Relaxed structures: Au2Ni3Sn2

In Au2Ni3Sn2, every Sn atom was replaced by In or Sb. Each began in the structure of Au2Ni3Sn2, and the atoms and the lattice relaxed within its symmetry.

Au2Ni3Sn2 (Cm), relaxed in LDA (SIESTA):
{"group": "Cm", "cell": {"a": 11.281, "b": 3.985, "c": 5.258, "beta": 111.28}, "sites": [["Au", "2a", 0.0611, 0.5, 0.3479], ["Au", "2a", 0.1602, 0, 0.7681], ["Ni", "2a", 0.0064, 0, 0.0344], ["Ni", "2a", 0.2219, 0, 0.3272], ["Ni", "2a", 0.2938, 0.5, 0.6416], ["Sn", "2a", 0.3104, 0.5, 0.1495], ["Sn", "2a", 0.4462, 0, 0.7313]]}

Au2Ni3In2 (Cm), relaxed in LDA (SIESTA):
{"group": "Cm", "cell": {"a": 11.067, "b": 3.999, "c": 5.331, "beta": 112.51}, "sites": [["Au", "2a", 0.056, 0.5, 0.3301], ["Au", "2a", 0.1643, 0, 0.7739], ["In", "2a", 0.3131, 0.5, 0.1636], ["In", "2a", 0.451, 0, 0.7227], ["Ni", "2a", 0.0066, 0, 0.0245], ["Ni", "2a", 0.2177, 0, 0.3374], ["Ni", "2a", 0.2914, 0.5, 0.6479]]}

Au2Ni3Sb2 (Cm), relaxed in LDA (SIESTA):
{"group": "Cm", "cell": {"a": 11.525, "b": 3.946, "c": 5.221, "beta": 110.0}, "sites": [["Au", "2a", 0.0677, 0.5, 0.3547], ["Au", "2a", 0.1585, 0, 0.7677], ["Ni", "2a", 0.0023, 0, 0.0368], ["Ni", "2a", 0.2217, 0, 0.3203], ["Ni", "2a", 0.2964, 0.5, 0.646], ["Sb", "2a", 0.3088, 0.5, 0.1468], ["Sb", "2a", 0.4445, 0, 0.7278]]}
